Relaxed structures: LaHg2

In strained LaHg2, one La atom in 12 was replaced by Ca or Sr. All runs used one cell of 36 atoms, in which the atoms and the lattice normal to the strained plane relaxed.

LaHg2 (P6/mmm), under -3% of biaxial strain in the (0001) plane, relaxed in PBE:
{"group": "P6/mmm", "cell": {"a": 4.933, "c": 3.782}, "sites": [["Hg", "2d", "1/3", "2/3", 0.5], ["La", "1a", 0, 0, 0]]}

LaHg2 (P6/mmm), under -3% of biaxial strain in the (0001) plane, relaxed in r2SCAN:
{"group": "P6/mmm", "cell": {"a": 4.933, "c": 3.757}, "sites": [["Hg", "2d", "1/3", "2/3", 0.5], ["La", "1a", 0, 0, 0]]}

Ca substituting for La in LaHg2 (P6/mmm), under -3% of biaxial strain in the (0001) plane, 1 in 12, relaxed in PBE:
{"group": "P6/mmm", "cell": {"a": 9.865, "c": 11.355}, "sites": [["Ca", "1a", 0, 0, 0], ["Hg", "2d", "1/3", "2/3", 0.5], ["Hg", "4h", "1/3", "2/3", 0.1575], ["Hg", "6m", 0.1666, 0.3332, 0.5], ["Hg", "12o", 0.1661, 0.3322, 0.1706], ["La", "2e", 0, 0, 0.3322], ["La", "3f", 0, 0.5, 0], ["La", "6i", 0, 0.5, 0.3327]]}

Sr substituting for La in LaHg2 (P6/mmm), under -3% of biaxial strain in the (0001) plane, 1 in 12, relaxed in PBE:
{"group": "P6/mmm", "cell": {"a": 9.865, "c": 11.475}, "sites": [["Hg", "2d", "1/3", "2/3", 0.5], ["Hg", "4h", "1/3", "2/3", 0.1511], ["Hg", "6m", 0.1666, 0.3331, 0.5], ["Hg", "12o", 0.1672, 0.3343, 0.1774], ["La", "2e", 0, 0, 0.3335], ["La", "3f", 0, 0.5, 0], ["La", "6i", 0, 0.5, 0.3341], ["Sr", "1a", 0, 0, 0]]}

Sr substituting for La in LaHg2 (P6/mmm), under -3% of biaxial strain in the (0001) plane, 1 in 12, relaxed in r2SCAN:
{"group": "P6/mmm", "cell": {"a": 9.865, "c": 11.368}, "sites": [["Hg", "2d", "1/3", "2/3", 0.5], ["Hg", "4h", "1/3", "2/3", 0.153], ["Hg", "6m", 0.1666, 0.3331, 0.5], ["Hg", "12o", 0.1671, 0.3341, 0.1762], ["La", "2e", 0, 0, 0.333], ["La", "3f", 0, 0.5, 0], ["La", "6i", 0, 0.5, 0.3336], ["Sr", "1a", 0, 0, 0]]}
